Relaxed structures: Y5Ge2O12

In Y5Ge2O12, one Y atom in 10 (site 2 of 3) was replaced by Ti or Zr. All runs used one cell of 38 atoms, in which the atoms and the lattice relaxed.

Ti substituting for Y (site 2 of 3) in Y5Ge2O12 (C2/m), 1 in 10, spin-polarized, relaxed in r2SCAN:
38
Lattice="6.0769 -2.8422 0.003 3.9614 2.8456 6.7814 -2.1179 -5.686 6.7762" pbc="T T T"
O 1.805 -1.274 0.544
O 5.403 -2.872 2.167
Y 1.656 -2.832 2.296
O 3.274 -1.286 2.653
O 3.239 -4.323 2.878
Ge 5.018 -1.44 3.319
Ge 5.017 -4.229 3.422
O 6.79 -1.361 3.907
O 0.719 -4.217 3.98
O 0.717 -1.469 3.959
Y 2.321 0.008 4.469
O 4.581 -2.803 4.573
O 4.626 0.006 4.556
O 4.626 -5.695 4.67
Y 0.581 -2.858 5.839
Y 6.607 0.022 5.821
O 8.344 -1.377 6.246
O 2.285 -1.442 6.254
O 2.157 -6.994 6.478
O 2.173 -4.396 6.495
Y 3.952 -8.499 6.785
Y 3.978 -2.857 6.797
O -0.287 -4.406 7.322
O 5.676 -4.282 7.29
O 5.647 -1.395 7.292
Ti 1.2 -5.683 7.735
Y 7.381 -2.834 7.749
O 3.277 -5.692 8.849
O 3.302 -2.816 8.955
O 3.291 0.005 8.975
Y 5.632 -5.691 9.057
O 1.165 -4.398 9.426
O 7.209 -4.205 9.653
Ge 2.906 -4.245 10.093
Ge 2.906 -1.458 10.197
O 4.676 -4.324 10.706
Y 6.253 -2.849 11.331
O 2.461 -2.884 11.353

Ti substituting for Y (site 2 of 3) in Y5Ge2O12 (C2/m), 1 in 10, spin-polarized, relaxed in PBEsol:
38
Lattice="6.0541 -2.8344 0.0028 3.9466 2.8382 6.7505 -2.1105 -5.6713 6.7457" pbc="T T T"
O 1.796 -1.272 0.538
O 5.388 -2.865 2.146
Y 1.652 -2.825 2.284
O 3.248 -1.277 2.637
O 3.211 -4.315 2.86
Ge 5.001 -1.436 3.304
Ge 4.997 -4.219 3.405
O 0.728 -1.472 3.947
O 6.78 -1.352 3.897
O 0.729 -4.201 3.966
Y 2.311 0.008 4.451
O 4.559 -2.795 4.565
O 4.607 0.006 4.553
O 4.605 -5.68 4.663
Y 0.588 -2.851 5.815
Y 6.595 0.022 5.797
O 2.276 -1.437 6.229
O 8.313 -1.376 6.221
O 2.151 -6.979 6.447
O 2.166 -4.382 6.463
Y 3.935 -8.477 6.755
Y 3.963 -2.849 6.765
O -0.29 -4.393 7.285
O 5.654 -4.27 7.254
O 5.626 -1.393 7.256
Ti 1.187 -5.668 7.698
Y 7.342 -2.826 7.714
O 3.267 -5.677 8.793
O 3.294 -2.808 8.902
O 3.283 0.005 8.918
Y 5.612 -5.676 9.017
O 1.147 -4.392 9.378
O 7.167 -4.19 9.602
Ge 2.896 -4.235 10.048
Ge 2.893 -1.453 10.149
O 4.672 -4.316 10.663
O 2.445 -2.877 11.313
Y 6.229 -2.841 11.281

Zr substituting for Y (site 2 of 3) in Y5Ge2O12 (C2/m), 1 in 10, relaxed in r2SCAN:
38
Lattice="6.088 -2.8595 0.0006 3.9646 2.8601 6.8242 -2.1239 -5.7195 6.8232" pbc="T T T"
Y 6.076 -2.852 0.005
O 1.771 -1.344 0.537
O 5.408 -2.877 2.187
Y 1.651 -2.865 2.307
O 3.268 -1.334 2.755
O 3.25 -4.348 2.882
Ge 5.027 -4.255 3.427
Ge 5.027 -1.467 3.38
O 6.797 -1.368 3.936
O 0.716 -4.238 3.99
O 0.715 -1.482 3.972
Y 2.316 0.004 4.514
O 4.616 -2.841 4.616
O 4.635 0.003 4.599
O 4.638 -5.724 4.666
Y 6.625 0.002 5.849
Y 0.564 -2.861 5.861
O 2.275 -1.442 6.297
O 8.352 -1.407 6.29
O 2.206 -7.086 6.431
O 2.215 -4.363 6.44
Y 3.977 -2.863 6.836
O 5.676 -4.299 7.337
O 5.663 -1.416 7.337
O -0.342 -4.375 7.362
Zr 1.251 -5.719 7.802
Y 7.387 -2.857 7.798
O 3.259 -5.721 8.941
O 3.297 -2.844 9.021
O 3.291 0.001 9.026
Y 5.62 -5.713 9.118
O 1.148 -4.382 9.575
O 7.218 -4.235 9.702
Ge 2.905 -4.252 10.207
Ge 2.905 -1.466 10.252
O 4.676 -4.351 10.777
O 2.489 -2.879 11.445
Y 6.273 -2.863 11.367

Zr substituting for Y (site 2 of 3) in Y5Ge2O12 (C2/m), 1 in 10, relaxed in PBEsol:
38
Lattice="6.0654 -2.8509 0.0006 3.95 2.8518 6.7932 -2.1163 -5.7029 6.7925" pbc="T T T"
Y 6.053 -2.845 0.004
O 1.761 -1.341 0.531
O 5.393 -2.868 2.166
Y 1.647 -2.857 2.295
O 3.242 -1.326 2.737
O 3.224 -4.339 2.863
Ge 5.008 -4.245 3.412
Ge 5.01 -1.46 3.366
O 6.787 -1.359 3.925
O 0.727 -4.221 3.976
O 0.726 -1.483 3.959
Y 2.306 0.004 4.496
O 4.594 -2.832 4.608
O 4.615 0.003 4.595
O 4.617 -5.706 4.661
Y 0.572 -2.853 5.837
Y 6.611 0.002 5.825
O 2.266 -1.437 6.272
O 8.32 -1.403 6.265
O 2.198 -7.067 6.401
O 2.207 -4.349 6.41
Y 3.963 -2.854 6.805
O -0.344 -4.361 7.325
O 5.654 -4.286 7.302
O 5.642 -1.412 7.301
Zr 1.237 -5.702 7.763
Y 7.35 -2.849 7.761
O 3.25 -5.705 8.886
O 3.289 -2.836 8.968
O 3.283 0.001 8.969
Y 5.6 -5.696 9.076
O 1.13 -4.373 9.527
O 7.178 -4.218 9.652
Ge 2.894 -4.242 10.161
Ge 2.894 -1.459 10.206
O 4.672 -4.342 10.735
Y 6.248 -2.855 11.317
O 2.474 -2.87 11.405
